Relaxed structures: W2CoAg

In W2CoAg at 4 GPa, every Co atom was replaced by Ni, Ru or Ir. Each began in the structure of W2CoAg, and the atoms and the lattice relaxed at 4 GPa within its symmetry.

W2CoAg (Pmm2), at 4 GPa, relaxed in BEEF-vdW (VASP):
{"group": "Pmm2", "cell": {"a": 2.709, "b": 4.434, "c": 4.914}, "sites": [["Ag", "1c", 0.5, 0, 0.3519], ["Co", "1d", 0.5, 0.5, 0.664], ["W", "1a", 0, 0, 0.8361], ["W", "1b", 0, 0.5, 0.1479]]}

W2NiAg (Pmm2), at 4 GPa, relaxed in r2SCAN (VASP):
{"group": "Pmm2", "cell": {"a": 2.676, "b": 4.406, "c": 4.933}, "sites": [["Ag", "1c", 0.5, 0, 0.3597], ["Ni", "1d", 0.5, 0.5, 0.6547], ["W", "1a", 0, 0, 0.843], ["W", "1b", 0, 0.5, 0.1426]]}

W2NiAg (Pmm2), at 4 GPa, relaxed in PBEsol (GPAW):
{"group": "Pmm2", "cell": {"a": 2.668, "b": 4.387, "c": 4.873}, "sites": [["Ag", "1c", 0.5, 0, 0.357], ["Ni", "1d", 0.5, 0.5, 0.6566], ["W", "1a", 0, 0, 0.8406], ["W", "1b", 0, 0.5, 0.1458]]}

W2NiAg (Pmm2), at 4 GPa, relaxed in BEEF-vdW (VASP):
{"group": "Pmm2", "cell": {"a": 2.701, "b": 4.45, "c": 4.975}, "sites": [["Ag", "1c", 0.5, 0, 0.359], ["Ni", "1d", 0.5, 0.5, 0.656], ["W", "1a", 0, 0, 0.8438], ["W", "1b", 0, 0.5, 0.1412]]}

W2RuAg (Pmm2), at 4 GPa, relaxed in r2SCAN (VASP):
{"group": "Pmm2", "cell": {"a": 2.783, "b": 4.471, "c": 4.868}, "sites": [["Ag", "1c", 0.5, 0, 0.3372], ["Ru", "1d", 0.5, 0.5, 0.6667], ["W", "1a", 0, 0, 0.834], ["W", "1b", 0, 0.5, 0.1621]]}

W2RuAg (Pmm2), at 4 GPa, relaxed in PBEsol (GPAW):
{"group": "Pmm2", "cell": {"a": 2.769, "b": 4.447, "c": 4.827}, "sites": [["Ag", "1c", 0.5, 0, 0.3359], ["Ru", "1d", 0.5, 0.5, 0.6675], ["W", "1a", 0, 0, 0.8329], ["W", "1b", 0, 0.5, 0.1637]]}

W2RuAg (Pmm2), at 4 GPa, relaxed in BEEF-vdW (VASP):
{"group": "Pmm2", "cell": {"a": 2.801, "b": 4.509, "c": 4.911}, "sites": [["Ag", "1c", 0.5, 0, 0.3375], ["Ru", "1d", 0.5, 0.5, 0.6675], ["W", "1a", 0, 0, 0.8345], ["W", "1b", 0, 0.5, 0.1604]]}

W2IrAg (Pmm2), at 4 GPa, relaxed in r2SCAN (VASP):
{"group": "Pmm2", "cell": {"a": 2.758, "b": 4.49, "c": 4.921}, "sites": [["Ag", "1c", 0.5, 0, 0.3401], ["Ir", "1d", 0.5, 0.5, 0.6631], ["W", "1a", 0, 0, 0.8371], ["W", "1b", 0, 0.5, 0.1598]]}

W2IrAg (Pmm2), at 4 GPa, relaxed in PBEsol (GPAW):
{"group": "Pmm2", "cell": {"a": 2.743, "b": 4.468, "c": 4.879}, "sites": [["Ag", "1c", 0.5, 0, 0.3387], ["Ir", "1d", 0.5, 0.5, 0.6643], ["W", "1a", 0, 0, 0.8355], ["W", "1b", 0, 0.5, 0.1615]]}

W2IrAg (Pmm2), at 4 GPa, relaxed in BEEF-vdW (VASP):
{"group": "Pmm2", "cell": {"a": 2.777, "b": 4.529, "c": 4.957}, "sites": [["Ag", "1c", 0.5, 0, 0.3401], ["Ir", "1d", 0.5, 0.5, 0.6641], ["W", "1a", 0, 0, 0.8371], ["W", "1b", 0, 0.5, 0.1587]]}
